Relaxed structures: CdO

One point defect at a time was put into CdO: O vacancy; Cd vacancy; H interstitial. The perfect cell has 32 atoms. Its lattice was held, and the atoms relaxed.

CdO (Fm-3m), relaxed in PBE (VASP):
{"group": "Fm-3m", "cell": {"a": 4.783}, "sites": [["Cd", "4a", 0, 0, 0], ["O", "4b", 0, 0, 0.5]]}

A neutral O vacancy in CdO (Fm-3m), 32-atom cell, relaxed in PBE (VASP):
{"group": "Im-3m", "cell": {"a": 9.566}, "sites": [["Cd", "8c", 0.25, 0.25, 0.25], ["Cd", "12d", 0, 0.25, 0.5], ["Cd", "12e", 0, 0, 0.2497], ["O", "6b", 0, 0, 0.5], ["O", "24h", 0, 0.2485, 0.2485]]}

A neutral Cd vacancy in CdO (Fm-3m), 32-atom cell, spin-polarized, relaxed in PBE (VASP):
{"group": "Im-3m", "cell": {"a": 9.566}, "sites": [["Cd", "6b", 0, 0, 0.5], ["Cd", "24h", 0, 0.2464, 0.2464], ["O", "8c", 0.25, 0.25, 0.25], ["O", "12d", 0, 0.25, 0.5], ["O", "12e", 0, 0, 0.2685]]}

A neutral H interstitial in CdO (Fm-3m), 32-atom cell, relaxed in PBE (VASP):
33
Lattice="4.7828 4.7828 4.7831 4.7831 -4.7828 4.7828 4.7828 -4.7831 -4.7828" pbc="T T T"
O 4.802 -4.728 -2.444
O 2.43 -2.391 -2.362
Cd 4.773 -2.364 -2.192
Cd 4.83 -4.787 0.01
O 7.201 -4.79 0.005
Cd 2.414 -2.398 0.031
Cd 7.197 -2.42 0.009
Cd 4.808 -0.004 0.031
O 7.213 -0.027 0.003
O 4.805 -2.395 0.073
Cd 7.194 -4.784 2.402
O 9.584 -4.803 2.421
O 2.418 -2.394 2.402
Cd 4.823 -2.413 2.353
O 7.22 -2.391 2.414
Cd 9.613 -2.398 2.398
Cd 2.408 0.002 2.392
O 4.803 -0.007 2.402
Cd 7.2 -0.001 2.395
Cd 4.808 2.363 2.399
O 4.697 -2.287 4.681
O 7.137 -4.726 4.786
Cd 7.391 -2.363 4.757
O 9.656 -2.395 4.789
Cd 11.935 -2.413 4.808
Cd 4.823 0.041 4.808
O 7.22 -0.02 4.785
O 4.805 2.321 4.789
Cd 4.773 4.587 4.758
H 5.268 -2.852 5.248
O 7.136 -2.392 7.12
Cd 7.194 -0.008 7.178
O 9.584 -0.027 7.197
